Relaxed structures: YNb2B6

In YNb2B6, every Nb atom was replaced by Zr, Mo or W. Each began in the structure of YNb2B6, and the atoms and the lattice relaxed within its symmetry.

YNb2B6 (P6/mmm), relaxed in optB86b-vdW (VASP):
{"group": "P6/mmm", "cell": {"a": 5.456, "c": 3.476}, "sites": [["B", "6k", 0, 0.3392, 0.5], ["Nb", "2c", "1/3", "2/3", 0], ["Y", "1a", 0, 0, 0]]}

YNb2B6 (P6/mmm), relaxed in OFR2 (VASP):
{"group": "P6/mmm", "cell": {"a": 5.456, "c": 3.472}, "sites": [["B", "6k", 0, 0.3392, 0.5], ["Nb", "2c", "1/3", "2/3", 0], ["Y", "1a", 0, 0, 0]]}

YNb2B6 (P6/mmm), relaxed in r2SCAN+rVV10 (VASP):
{"group": "P6/mmm", "cell": {"a": 5.453, "c": 3.483}, "sites": [["B", "6k", 0, 0.3393, 0.5], ["Nb", "2c", "1/3", "2/3", 0], ["Y", "1a", 0, 0, 0]]}

YZr2B6 (P6/mmm), relaxed in PBEsol (our DFT code):
{"group": "P6/mmm", "cell": {"a": 5.534, "c": 3.597}, "sites": [["B", "6k", 0, 0.3377, 0.5], ["Y", "1a", 0, 0, 0], ["Zr", "2c", "1/3", "2/3", 0]]}

YZr2B6 (P6/mmm), relaxed in optB86b-vdW (VASP):
{"group": "P6/mmm", "cell": {"a": 5.555, "c": 3.625}, "sites": [["B", "6k", 0, 0.3377, 0.5], ["Y", "1a", 0, 0, 0], ["Zr", "2c", "1/3", "2/3", 0]]}

YZr2B6 (P6/mmm), relaxed in OFR2 (VASP):
{"group": "P6/mmm", "cell": {"a": 5.559, "c": 3.625}, "sites": [["B", "6k", 0, 0.3377, 0.5], ["Y", "1a", 0, 0, 0], ["Zr", "2c", "1/3", "2/3", 0]]}

YZr2B6 (P6/mmm), relaxed in r2SCAN+rVV10 (VASP):
{"group": "P6/mmm", "cell": {"a": 5.558, "c": 3.637}, "sites": [["B", "6k", 0, 0.3378, 0.5], ["Y", "1a", 0, 0, 0], ["Zr", "2c", "1/3", "2/3", 0]]}

YMo2B6 (P6/mmm), relaxed in PBEsol (our DFT code):
{"group": "P6/mmm", "cell": {"a": 5.335, "c": 3.45}, "sites": [["B", "6k", 0, 0.3398, 0.5], ["Mo", "2c", "1/3", "2/3", 0], ["Y", "1a", 0, 0, 0]]}

YMo2B6 (P6/mmm), relaxed in optB86b-vdW (VASP):
{"group": "P6/mmm", "cell": {"a": 5.343, "c": 3.503}, "sites": [["B", "6k", 0, 0.3398, 0.5], ["Mo", "2c", "1/3", "2/3", 0], ["Y", "1a", 0, 0, 0]]}

YMo2B6 (P6/mmm), relaxed in OFR2 (VASP):
{"group": "P6/mmm", "cell": {"a": 5.341, "c": 3.5}, "sites": [["B", "6k", 0, 0.3399, 0.5], ["Mo", "2c", "1/3", "2/3", 0], ["Y", "1a", 0, 0, 0]]}

YMo2B6 (P6/mmm), relaxed in r2SCAN+rVV10 (VASP):
{"group": "P6/mmm", "cell": {"a": 5.336, "c": 3.51}, "sites": [["B", "6k", 0, 0.3399, 0.5], ["Mo", "2c", "1/3", "2/3", 0], ["Y", "1a", 0, 0, 0]]}

YW2B6 (P6/mmm), relaxed in PBEsol (our DFT code):
{"group": "P6/mmm", "cell": {"a": 5.335, "c": 3.44}, "sites": [["B", "6k", 0, 0.3394, 0.5], ["W", "2c", "1/3", "2/3", 0], ["Y", "1a", 0, 0, 0]]}

YW2B6 (P6/mmm), relaxed in optB86b-vdW (VASP):
{"group": "P6/mmm", "cell": {"a": 5.339, "c": 3.499}, "sites": [["B", "6k", 0, 0.3394, 0.5], ["W", "2c", "1/3", "2/3", 0], ["Y", "1a", 0, 0, 0]]}

YW2B6 (P6/mmm), relaxed in OFR2 (VASP):
{"group": "P6/mmm", "cell": {"a": 5.335, "c": 3.49}, "sites": [["B", "6k", 0, 0.3394, 0.5], ["W", "2c", "1/3", "2/3", 0], ["Y", "1a", 0, 0, 0]]}

YW2B6 (P6/mmm), relaxed in r2SCAN+rVV10 (VASP):
{"group": "P6/mmm", "cell": {"a": 5.331, "c": 3.496}, "sites": [["B", "6k", 0, 0.3395, 0.5], ["W", "2c", "1/3", "2/3", 0], ["Y", "1a", 0, 0, 0]]}

YMo2B6 (P6/mmm), held on the lattice of YNb2B6, relaxed in r2SCAN (our DFT code):
{"group": "P6/mmm", "cell": {"a": 5.457, "c": 3.492}, "sites": [["B", "6k", 0, 0.3411, 0.5], ["Mo", "2c", "1/3", "2/3", 0], ["Y", "1a", 0, 0, 0]]}

YMo2B6 (P6/mmm), held on the lattice of YNb2B6, relaxed in PBEsol (our DFT code):
{"group": "P6/mmm", "cell": {"a": 5.441, "c": 3.443}, "sites": [["B", "6k", 0, 0.3405, 0.5], ["Mo", "2c", "1/3", "2/3", 0], ["Y", "1a", 0, 0, 0]]}

YMo2B6 (P6/mmm), held on the lattice of YNb2B6, relaxed in optB86b-vdW (VASP):
{"group": "P6/mmm", "cell": {"a": 5.456, "c": 3.476}, "sites": [["B", "6k", 0, 0.3407, 0.5], ["Mo", "2c", "1/3", "2/3", 0], ["Y", "1a", 0, 0, 0]]}

YMo2B6 (P6/mmm), held on the lattice of YNb2B6, relaxed in OFR2 (VASP):
{"group": "P6/mmm", "cell": {"a": 5.456, "c": 3.472}, "sites": [["B", "6k", 0, 0.3408, 0.5], ["Mo", "2c", "1/3", "2/3", 0], ["Y", "1a", 0, 0, 0]]}

YMo2B6 (P6/mmm), held on the lattice of YNb2B6, relaxed in r2SCAN+rVV10 (VASP):
{"group": "P6/mmm", "cell": {"a": 5.453, "c": 3.483}, "sites": [["B", "6k", 0, 0.3409, 0.5], ["Mo", "2c", "1/3", "2/3", 0], ["Y", "1a", 0, 0, 0]]}
